Relaxed structures from a DFT study of Ge on Y's site in YF3 (Pnma)

They can include metastable forms and reference structures, such as a clean host or a free molecule. Learned potentials proposed many of the starting structures, and made any amorphous part.

A periodic cell (F72GeY23, charge +1), relaxed in DD-RSH-CAM:
96
Lattice="6.3732 -6.8609 4.3766 -6.3732 -6.8609 -4.3766 6.3732 0 -8.7532" pbc="T T T"
F 1.658 -6.161 -11.674
Y 2.379 -8.678 -10.577
F 1.062 -7.326 -9.315
Y 5.625 -8.441 -9.075
F 2.991 -5.131 -9.131
Y 5.537 -1.813 -8.979
F 3.38 -8.6 -8.368
Y 0.795 -5.155 -8.423
F 5.349 -6.379 -8.258
F 5.596 -13.362 -8.174
F 5.366 -3.895 -8.2
F 6.217 -11.137 -8.063
F -1.083 -6.494 -8.111
F 2.148 -10.766 -7.072
F 8.748 -10.613 -7.11
F 2.148 -6.44 -7.101
F 8.571 -6.39 -7.078
F 2.143 -3.881 -7.09
F 8.61 -3.894 -7.051
F 0.157 -8.57 -7.011
F 6.55 -8.523 -7.025
F 6.603 -1.796 -6.964
Y 4.065 -12.042 -6.81
Y 4.035 -5.158 -6.805
Y 2.337 -8.582 -6.325
Y 8.74 -8.585 -6.327
Y 2.331 -1.747 -6.331
F 4.302 -9.876 -6.175
F 6.248 -5.156 -6.168
F -0.218 -5.126 -6.166
F 4.236 -7.307 -6.064
F 4.238 -0.476 -6.073
F -2.291 -7.249 -5.952
F 4.239 -3.01 -6.039
F 5.953 -12.103 -5.818
F 7.388 -9.878 -4.951
F 0.979 -9.815 -4.973
F -5.303 -7.291 -4.983
F 0.966 -7.272 -4.939
F 7.436 -7.31 -4.925
F 1.01 -3 -4.922
F 7.437 -3.046 -4.881
F 3.081 -12.015 -4.816
F 3.016 -5.143 -4.797
Y 5.549 -8.591 -4.699
F 9.585 -5.135 -4.68
Y 5.544 -1.727 -4.659
Y -0.894 -8.53 -4.636
Y 0.878 -11.995 -4.273
F 3.331 -8.606 -4.096
Y 7.224 -5.181 -4.107
Y 0.794 -5.139 -4.133
F 9.745 -8.6 -3.954
F 3.35 -1.736 -4.024
F 5.336 -6.431 -3.871
F 5.276 -10.691 -3.787
F -3.008 -8.565 -3.828
F -1.157 -6.338 -3.843
F -1.099 -3.853 -3.84
F 5.334 -3.88 -3.846
F -0.956 -10.749 -3.723
F 2.116 -13.299 -2.86
F 2.112 -10.713 -2.878
F 2.153 -6.41 -2.799
F 2.146 -3.877 -2.762
F 8.533 -6.433 -2.73
F 6.519 -8.602 -2.632
F 0.074 -8.406 -2.631
F 0.165 -1.734 -2.608
Y 3.963 -11.992 -2.535
Y 4.011 -5.151 -2.5
Y -2.333 -5.054 -2.339
Y 2.334 -1.748 -2.063
Y 2.329 -8.542 -2.037
F 6.198 -5.156 -1.844
F -0.145 -5.096 -1.79
F 4.223 -7.302 -1.681
F -2.314 -7.221 -1.659
F 4.113 -9.889 -1.609
F -2.058 -2.969 -1.584
F 4.203 -2.966 -1.626
F -0.067 -12.154 -1.51
F -2.027 -9.905 -1.505
F 1.048 -9.574 -0.684
F 2.31 -11.957 -0.582
F 7.393 -7.318 -0.612
F 1.09 -7.146 -0.594
F 1.09 -2.968 -0.542
F 3.079 -5.127 -0.405
Y 5.511 -8.578 -0.288
Ge 0.76 -12.467 0.039
Y 0.898 -5.116 0.278
F 3.44 -8.461 0.471
F 5.421 -6.393 0.596
Y 4.072 -5.187 1.94
F 4.28 -7.282 2.815

A periodic cell (F72GeY23, net moment 1 μB), relaxed in DD-RSH-CAM:
96
Lattice="6.3732 -6.8609 4.3766 -6.3732 -6.8609 -4.3766 6.3732 0 -8.7532" pbc="T T T"
F 2.221 -6.439 -11.555
Y 2.377 -8.565 -10.671
F 1.045 -7.282 -9.323
F 3.043 -5.147 -9.081
Y 5.551 -8.625 -8.976
Y 5.523 -1.748 -8.985
Y 0.817 -5.138 -8.461
F 3.316 -8.569 -8.358
F 5.528 -13.245 -8.243
F 5.213 -10.66 -8.207
F -1.052 -6.457 -8.17
F 5.346 -6.411 -8.202
F 5.367 -3.88 -8.199
F 2.153 -10.738 -7.121
F 8.71 -10.685 -7.068
F 2.13 -6.417 -7.089
F 8.542 -6.422 -7.115
F 2.143 -3.866 -7.08
F 8.528 -3.881 -7.126
F 0.152 -8.565 -7.009
F 6.568 -1.714 -6.995
Y 4.098 -11.967 -6.868
F 6.535 -8.56 -6.934
Y 4.031 -5.157 -6.816
Y 2.331 -8.565 -6.326
Y 8.728 -8.612 -6.314
Y 2.343 -1.716 -6.324
F 6.225 -5.155 -6.156
F -0.211 -5.141 -6.15
F 4.253 -0.461 -6.077
F 4.191 -9.823 -5.993
F -2.211 -7.278 -6.003
F 4.213 -7.292 -6.024
F 4.237 -2.998 -6.041
F 6.054 -11.992 -5.936
F 1.009 -9.84 -4.986
F 7.417 -9.859 -4.904
F 0.992 -7.285 -4.932
F 7.433 -7.309 -4.914
F -5.271 -7.226 -4.94
F 1.015 -2.998 -4.906
F 7.421 -2.99 -4.945
F 3.084 -12.016 -4.806
F 9.409 -5.165 -4.815
F 3.021 -5.147 -4.772
Y 5.537 -8.576 -4.655
Y 5.554 -1.712 -4.676
Y -0.859 -8.563 -4.634
Y 0.891 -12.008 -4.255
Y 0.803 -5.154 -4.117
Y 7.237 -5.154 -4.134
F -3.018 -8.608 -3.972
F 3.346 -8.553 -3.962
F 9.74 -8.582 -3.961
F 3.357 -1.735 -4.01
F 5.344 -3.875 -3.853
F -0.955 -10.766 -3.765
F 5.318 -10.695 -3.778
F -1.111 -6.391 -3.829
F 5.344 -6.428 -3.848
F -1.083 -3.879 -3.811
F 2.134 -13.323 -2.843
F 2.13 -10.729 -2.848
F 0.159 -8.534 -2.652
F 2.142 -6.416 -2.743
F 8.545 -6.41 -2.736
F 2.153 -3.877 -2.744
Y 3.993 -12.007 -2.551
F 6.523 -8.591 -2.599
F 0.191 -1.694 -2.595
Y 4.021 -5.17 -2.498
Y -2.338 -5.14 -2.324
Y 2.376 -1.758 -2.005
Y 2.314 -8.582 -1.937
F 6.206 -5.156 -1.828
F -0.125 -5.129 -1.784
F -2.146 -9.867 -1.675
F 0.023 -12.063 -1.587
F 4.148 -9.903 -1.592
F -2.128 -7.313 -1.604
F 4.229 -7.303 -1.634
F -2.062 -2.97 -1.586
F 4.238 -3.007 -1.648
F 2.587 -12.059 -0.629
F 1.034 -9.76 -0.59
F 1.041 -7.267 -0.553
F 7.394 -7.315 -0.6
F 1.052 -2.942 -0.557
F 3.067 -5.142 -0.404
Y 5.516 -8.589 -0.261
Ge 0.905 -12.358 -0.057
Y 0.857 -5.163 0.263
F 3.394 -8.519 0.445
F 5.412 -6.399 0.609
Y 4.008 -5.15 1.906
F 4.247 -7.28 2.774

A periodic cell (F72GeY23, charge -2, net moment 1 μB), relaxed in DD-RSH-CAM:
96
Lattice="6.3732 -6.8609 4.3766 -6.3732 -6.8609 -4.3766 6.3732 0 -8.7532" pbc="T T T"
F 2.296 -6.479 -11.468
Y 2.346 -8.536 -10.693
F 1.012 -7.286 -9.294
F 3.036 -5.146 -9.116
Y 5.501 -8.599 -8.98
Y 5.501 -1.692 -8.98
Y 0.826 -5.146 -8.468
F 3.274 -8.509 -8.371
F 4.991 -10.552 -8.185
F 5.327 -6.422 -8.168
F 5.328 -3.87 -8.168
F -1.033 -6.452 -8.096
F 2.169 -10.727 -7.153
F 8.669 -10.674 -7.091
F 2.147 -6.422 -7.1
F 8.493 -6.438 -7.148
F 2.147 -3.87 -7.1
F 8.493 -3.854 -7.148
F 0.167 -8.6 -6.969
F 6.509 -8.566 -6.937
F 6.51 -1.726 -6.937
Y 4.087 -12.007 -6.843
Y 4.016 -5.146 -6.839
Y 2.351 -8.593 -6.321
Y 8.72 -8.616 -6.317
Y 2.352 -1.699 -6.321
F -0.11 -5.146 -6.126
F 6.195 -5.146 -6.139
F -2.13 -7.336 -5.979
F 4.212 -7.297 -6.008
F 4.212 -2.995 -6.008
F 6 -12.007 -5.875
F 4.179 -9.822 -5.922
F 4.179 -0.47 -5.922
F 1.095 -7.325 -4.953
F 1.095 -2.967 -4.953
F 1.057 -9.873 -4.942
F 7.385 -9.867 -4.918
F 7.398 -7.311 -4.927
F 9.293 -5.146 -4.92
F 7.398 -2.981 -4.927
F 2.987 -12.007 -4.817
F 3.055 -5.146 -4.783
F -2.669 -5.146 -4.65
Y -0.813 -8.585 -4.634
Y 5.526 -8.583 -4.626
Y 5.527 -1.709 -4.626
Y 0.855 -12.007 -4.086
Y 0.884 -5.146 -4.115
Y 7.229 -5.146 -4.125
F -3.016 -8.609 -3.988
F 9.647 -8.644 -3.995
F -1.055 -10.726 -3.903
F 3.368 -8.541 -3.913
F 3.368 -1.751 -3.913
F 11.364 -6.6 -3.809
F 5.344 -6.418 -3.826
F 5.344 -3.873 -3.826
F 5.34 -10.7 -3.719
F -0.851 -6.497 -3.734
F -0.851 -3.795 -3.734
F 8.542 -6.425 -2.776
F 2.197 -13.303 -2.742
F 2.197 -10.711 -2.742
F 0.225 -8.63 -2.658
F 2.174 -6.411 -2.734
F 2.174 -3.881 -2.734
F 0.225 -1.662 -2.658
F 6.54 -8.552 -2.592
Y -2.311 -5.146 -2.468
Y 4.041 -12.007 -2.382
Y 4.057 -5.146 -2.435
F -0.222 -12.007 -1.967
Y 2.347 -8.567 -1.891
Y 2.347 -1.724 -1.891
F 6.239 -5.146 -1.789
F -2.173 -9.833 -1.712
F 4.237 -7.282 -1.65
F -0.148 -5.146 -1.729
F 4.243 -9.817 -1.602
F -2.076 -7.322 -1.618
F -2.076 -2.97 -1.618
F 4.237 -3.009 -1.65
F 1.009 -7.256 -0.575
F 7.43 -7.28 -0.566
F 1.009 -3.036 -0.575
F 0.995 -9.725 -0.536
F 0.995 -0.567 -0.536
F 3.025 -5.146 -0.409
Y 5.56 -8.567 -0.257
Ge 1.017 -12.007 -0.07
Y 0.82 -5.146 0.266
F 3.357 -8.543 0.388
F 5.318 -6.427 0.473
Y 4.001 -5.146 1.88
F 4.2 -7.32 2.665

A periodic cell (F72GeY23, charge -3), relaxed in DD-RSH-CAM:
96
Lattice="6.3732 -6.8609 4.3766 -6.3732 -6.8609 -4.3766 6.3732 0 -8.7532" pbc="T T T"
F 2.382 -6.505 -11.357
Y 2.375 -8.528 -10.645
F 0.974 -7.263 -9.258
Y 5.547 -8.626 -8.957
F 3.046 -5.141 -9.01
Y 5.546 -1.656 -8.958
F 3.253 -8.491 -8.394
Y 0.682 -5.141 -8.368
F 4.963 -10.515 -8.161
F 5.345 -6.42 -8.156
F 5.345 -3.862 -8.156
F -1.124 -6.473 -8.053
F 2.149 -10.702 -7.209
F 2.104 -6.415 -7.071
F 8.511 -6.43 -7.13
F 2.104 -3.867 -7.071
F 8.511 -3.852 -7.13
F 8.755 -10.637 -6.981
F 0.134 -8.571 -6.989
Y 4.084 -12.002 -6.879
F 6.532 -8.57 -6.927
Y 3.993 -5.141 -6.856
F 6.532 -1.711 -6.927
Y 2.325 -8.585 -6.343
Y 8.749 -8.616 -6.269
Y 2.325 -1.696 -6.342
F -0.147 -5.141 -6.091
F 6.2 -5.141 -6.149
F 4.202 -7.289 -6.044
F 4.202 -2.992 -6.044
F 4.145 -9.803 -5.928
F -2.209 -7.325 -5.9
F 4.145 -0.479 -5.928
F 5.941 -12.002 -5.822
F 2.87 -12.001 -5.013
F 0.991 -9.86 -5.026
F 1.095 -7.334 -4.959
F 1.094 -2.948 -4.959
F 7.348 -9.879 -4.881
F 7.379 -7.313 -4.935
F 9.298 -5.141 -4.93
F 7.378 -2.969 -4.935
F 3.051 -5.141 -4.787
Y -0.832 -8.572 -4.618
Y 5.503 -8.601 -4.631
Y 5.503 -1.68 -4.631
F -2.488 -5.141 -4.403
Y 0.851 -12.002 -4.165
Y 0.868 -5.14 -4.128
Y 7.22 -5.141 -4.143
F 9.626 -8.651 -4.017
F -1.083 -10.722 -3.944
F -2.99 -8.639 -3.925
F 3.364 -8.472 -3.941
F 3.364 -1.81 -3.941
F 11.336 -6.627 -3.784
F 5.327 -6.413 -3.847
F 5.327 -3.869 -3.847
F 5.249 -10.67 -3.677
F -0.766 -6.541 -3.649
F -0.766 -3.741 -3.649
F 2.217 -13.401 -2.972
F 2.217 -10.602 -2.972
F 8.522 -6.44 -2.833
F 0.229 -8.67 -2.669
F 2.162 -6.398 -2.745
F 2.162 -3.884 -2.745
F 0.229 -1.612 -2.669
F 6.507 -8.571 -2.612
Y 4.04 -5.141 -2.459
Y -2.282 -5.14 -2.307
F -0.163 -12.001 -2.09
Y 3.811 -12.001 -2.149
Y 2.338 -8.546 -1.937
Y 2.338 -1.736 -1.938
F 6.222 -5.141 -1.843
F -2.141 -9.851 -1.697
F 4.225 -7.282 -1.667
F -0.121 -5.141 -1.669
F 4.225 -2.999 -1.668
F -2 -7.345 -1.565
F -2 -2.937 -1.564
F 4.164 -9.818 -1.523
F 1.058 -9.689 -0.567
F 7.364 -7.282 -0.649
F 1.026 -7.244 -0.574
F 1.026 -3.038 -0.574
F 1.058 -0.593 -0.567
F 3.022 -5.141 -0.417
Ge 1.23 -12.001 -0.349
Y 5.541 -8.571 -0.241
Y 0.835 -5.141 0.303
F 5.29 -6.42 0.433
F 3.383 -8.503 0.451
Y 4.028 -5.141 1.88
F 4.232 -7.291 2.679

A periodic cell (F72GeY23, charge -1), relaxed in HSE06:
96
Lattice="6.3732 -6.8609 4.3766 -6.3732 -6.8609 -4.3766 6.3732 0 -8.7532" pbc="T T T"
F 2.224 -6.423 -11.469
Y 2.369 -8.571 -10.666
F 1.059 -7.291 -9.284
F 3.056 -5.146 -9.106
Y 5.552 -8.627 -8.988
Y 5.551 -1.666 -8.988
Y 0.835 -5.146 -8.46
F 3.315 -8.556 -8.359
F 5.189 -10.646 -8.198
F -1.034 -6.453 -8.164
F 5.336 -6.425 -8.198
F 5.337 -3.866 -8.198
F 2.165 -10.727 -7.102
F 8.605 -10.728 -7.09
F 2.145 -6.428 -7.08
F 8.523 -6.436 -7.112
F 2.145 -3.864 -7.08
F 8.524 -3.856 -7.111
F 0.159 -8.587 -6.961
Y 4.101 -12.006 -6.855
F 6.537 -8.563 -6.931
F 6.538 -1.727 -6.932
Y 4.037 -5.146 -6.826
Y 2.359 -8.588 -6.292
Y 8.741 -8.585 -6.291
Y 2.36 -1.704 -6.292
F -0.154 -5.146 -6.154
F 6.235 -5.146 -6.152
F 6.132 -12.007 -5.991
F 4.228 -9.835 -5.976
F -2.147 -7.287 -6.008
F 4.24 -7.292 -6.023
F 4.241 -3 -6.024
F 4.228 -0.457 -5.977
F 1.048 -9.861 -4.917
F 7.432 -9.862 -4.907
F -5.294 -7.357 -4.907
F 1.041 -7.294 -4.92
F 7.432 -7.298 -4.903
F 1.042 -2.997 -4.919
F 7.432 -2.995 -4.904
F -3.343 -5.151 -4.796
F 3.043 -5.146 -4.773
F 9.362 -5.146 -4.83
F 3.057 -12.007 -4.747
Y -0.841 -8.576 -4.648
Y 5.547 -8.574 -4.643
Y 5.547 -1.719 -4.643
Y 0.823 -12.006 -4.087
Y 0.839 -5.146 -4.112
Y 7.232 -5.146 -4.091
F -3.017 -8.587 -3.97
F 3.337 -8.559 -3.973
F 9.69 -8.597 -3.981
F 3.338 -1.733 -3.973
F -1.086 -10.717 -3.913
F 5.339 -10.7 -3.787
F 11.566 -6.506 -3.822
F -1.044 -6.42 -3.819
F 5.333 -6.424 -3.843
F -1.044 -3.871 -3.82
F 5.333 -3.868 -3.842
F 2.153 -13.3 -2.738
F 2.152 -10.715 -2.737
F 2.142 -6.421 -2.741
F 8.539 -6.426 -2.725
F 2.142 -3.87 -2.74
F 0.166 -8.583 -2.621
F 6.532 -8.566 -2.583
F 0.167 -1.706 -2.619
Y 4.013 -12.006 -2.495
Y 4.03 -5.146 -2.457
Y -2.299 -5.145 -2.379
F -0.155 -12.009 -1.982
Y 2.338 -8.572 -1.918
Y 2.34 -1.72 -1.919
F -0.12 -5.144 -1.778
F 6.232 -5.146 -1.803
F -2.128 -9.842 -1.681
F 4.23 -7.308 -1.68
F 4.23 -2.984 -1.679
F 4.224 -9.867 -1.63
F -2.1 -7.303 -1.621
F -2.095 -2.987 -1.62
F 1.041 -7.274 -0.551
F 1.078 -9.785 -0.532
F 7.422 -7.292 -0.541
F 1.042 -3.013 -0.549
F 3.022 -5.145 -0.423
Y 5.532 -8.577 -0.272
Ge 1.12 -12.021 0.237
Y 0.848 -5.145 0.287
F 3.357 -8.563 0.406
F 5.286 -6.436 0.462
Y 4.056 -5.146 1.931
F 4.244 -7.31 2.696

A periodic cell (F72GeY23, charge -1), relaxed in DD-RSH-CAM:
96
Lattice="6.3732 -6.8609 4.3766 -6.3732 -6.8609 -4.3766 6.3732 0 -8.7532" pbc="T T T"
F 2.289 -6.415 -11.489
Y 2.376 -8.572 -10.663
F 1.052 -7.287 -9.3
F 3.059 -5.146 -9.094
Y 5.545 -8.63 -8.969
Y 5.543 -1.663 -8.969
Y 0.837 -5.145 -8.452
F 3.311 -8.548 -8.355
F 5.14 -10.62 -8.172
F -1.021 -6.453 -8.152
F 5.353 -6.416 -8.181
F 5.354 -3.875 -8.18
F 2.175 -10.731 -7.115
F 8.67 -10.737 -7.107
F 2.153 -6.423 -7.086
F 8.537 -6.433 -7.124
F 2.153 -3.869 -7.086
F 8.538 -3.859 -7.124
F 0.164 -8.585 -6.972
F 6.551 -8.57 -6.934
F 6.553 -1.72 -6.936
Y 4.099 -12.006 -6.844
Y 4.041 -5.145 -6.816
Y 2.35 -8.587 -6.298
Y 8.749 -8.585 -6.289
Y 2.351 -1.705 -6.298
F -0.169 -5.146 -6.15
F 6.226 -5.146 -6.138
F 4.205 -9.823 -5.954
F -2.164 -7.283 -5.996
F 4.229 -7.296 -6.017
F 4.23 -2.996 -6.016
F 4.206 -0.469 -5.954
F 6.092 -12.007 -5.944
F 1.034 -9.854 -4.934
F 7.425 -9.866 -4.922
F 1.026 -7.295 -4.935
F 7.421 -7.306 -4.914
F 9.341 -5.146 -4.858
F 1.027 -2.996 -4.934
F 7.42 -2.986 -4.915
F -3.408 -5.152 -4.845
F 3.035 -5.146 -4.782
F 3.057 -12.007 -4.747
Y -0.851 -8.573 -4.648
Y 5.542 -8.573 -4.64
Y 5.542 -1.72 -4.64
Y 0.817 -12.007 -4.092
Y 0.843 -5.145 -4.123
Y 7.238 -5.146 -4.099
F -3.009 -8.585 -3.956
F 3.349 -8.553 -3.959
F 9.686 -8.606 -3.977
F 3.35 -1.739 -3.958
F -1.085 -10.715 -3.914
F 5.352 -10.7 -3.775
F 11.516 -6.532 -3.796
F -1.035 -6.408 -3.799
F 5.344 -6.42 -3.834
F -1.035 -3.882 -3.8
F 5.344 -3.873 -3.833
F 2.161 -13.298 -2.756
F 2.161 -10.717 -2.755
F 2.151 -6.415 -2.753
F 2.151 -3.876 -2.753
F 8.548 -6.422 -2.738
F 0.184 -8.58 -2.649
F 6.537 -8.568 -2.595
F 0.185 -1.707 -2.646
Y 4.013 -12.006 -2.522
Y 4.032 -5.146 -2.452
Y -2.255 -5.144 -2.324
F -0.152 -12.009 -2.025
Y 2.332 -8.572 -1.928
Y 2.334 -1.721 -1.93
F -0.103 -5.144 -1.759
F 6.22 -5.146 -1.798
F -2.136 -9.839 -1.672
F 4.214 -7.313 -1.67
F 4.215 -2.978 -1.67
F 4.207 -9.871 -1.618
F -2.092 -7.31 -1.593
F -2.086 -2.98 -1.591
F 1.027 -7.28 -0.559
F 7.408 -7.298 -0.558
F 1.028 -3.005 -0.558
F 1.065 -9.776 -0.547
F 1.069 -0.503 -0.544
F 3.013 -5.145 -0.436
Y 5.523 -8.58 -0.271
Ge 1.196 -12.024 0.228
Y 0.863 -5.145 0.29
F 3.366 -8.566 0.421
F 5.287 -6.438 0.461
Y 4.058 -5.146 1.926
F 4.237 -7.313 2.706
